Relaxed structures: MoIr2Co

Films of MoIr2Co with (100) faces were cut to different thicknesses. Each has the bulk's composition, and bare surfaces. Indices refer to the conventional cell of the ordered crystal (I4/mmm). On the tetragonal axes of the simpler crystal in which Co and Mo aren't told apart, (100) is of the type {110}. The in-plane lattice was held at the bulk's, and all atoms relaxed.

The (100) surface of MoIr2Co (I4/mmm), 3.8 Å film, spin-polarized, relaxed in r2SCAN:
8
Lattice="7.4973 0 0 0 3.8318 0 0 0 14.898" pbc="T T F"
Co 0 1.916 6.539
Ir 1.933 0 6.554
Ir 5.565 0 6.554
Mo 3.749 1.916 6.651
Mo 0 0 8.247
Ir 1.816 1.916 8.344
Ir 5.681 1.916 8.344
Co 3.749 0 8.359

The (100) surface of MoIr2Co (I4/mmm), 3.8 Å film, spin-polarized, relaxed in PBEsol:
8
Lattice="7.4587 0 0 0 3.796 0 0 0 14.898" pbc="T T F"
Ir 1.785 0 6.561
Ir 5.674 0 6.561
Mo 3.729 1.898 6.58
Co 0 1.898 6.874
Co 3.729 0 8.024
Mo 0 0 8.318
Ir 1.944 1.898 8.337
Ir 5.514 1.898 8.337

The (100) surface of MoIr2Co (I4/mmm), 5.7 Å film, spin-polarized, relaxed in r2SCAN:
12
Lattice="7.4973 0 0 0 3.8318 0 0 0 16.796" pbc="T T F"
Co 0 1.916 6.498
Mo 3.749 1.916 6.544
Ir 1.906 0 6.555
Ir 5.591 0 6.555
Mo 0 0 8.398
Co 3.749 0 8.398
Ir 1.942 1.916 8.398
Ir 5.555 1.916 8.398
Ir 1.906 0 10.241
Ir 5.591 0 10.241
Co 0 1.916 10.298
Mo 3.749 1.916 10.252

The (100) surface of MoIr2Co (I4/mmm), 5.7 Å film, spin-polarized, relaxed in PBEsol:
12
Lattice="7.4587 0 0 0 3.796 0 0 0 16.796" pbc="T T F"
Mo 3.729 1.898 6.54
Ir 1.881 0 6.581
Ir 5.578 0 6.581
Co 0 1.898 6.605
Mo 0 0 8.398
Co 3.729 0 8.398
Ir 1.936 1.898 8.398
Ir 5.523 1.898 8.398
Ir 1.881 0 10.215
Ir 5.578 0 10.215
Co 0 1.898 10.191
Mo 3.729 1.898 10.256

The (100) surface of MoIr2Co (I4/mmm), 7.6 Å film, spin-polarized, relaxed in r2SCAN:
16
Lattice="7.4973 0 0 0 3.8318 0 0 0 18.694" pbc="T T F"
Ir 1.903 0 6.55
Ir 5.594 0 6.55
Co 0 1.916 6.501
Mo 3.749 1.916 6.595
Co 3.749 0 8.343
Mo 0 0 8.351
Ir 1.901 1.916 8.39
Ir 5.596 1.916 8.39
Ir 1.847 0 10.304
Ir 5.65 0 10.304
Mo 3.749 1.916 10.343
Co 0 1.916 10.351
Mo 0 0 12.099
Ir 1.846 1.916 12.144
Ir 5.652 1.916 12.144
Co 3.749 0 12.193

The (100) surface of MoIr2Co (I4/mmm), 7.6 Å film, spin-polarized, relaxed in PBEsol:
16
Lattice="7.4587 0 0 0 3.796 0 0 0 18.694" pbc="T T F"
Ir 1.853 0 6.573
Ir 5.606 0 6.573
Co 0 1.898 6.649
Mo 3.729 1.898 6.601
Co 3.729 0 8.237
Mo 0 0 8.361
Ir 1.913 1.898 8.397
Ir 5.546 1.898 8.397
Ir 1.817 0 10.297
Ir 5.642 0 10.297
Mo 3.729 1.898 10.333
Co 0 1.898 10.457
Co 3.729 0 12.044
Mo 0 0 12.093
Ir 1.877 1.898 12.121
Ir 5.582 1.898 12.121
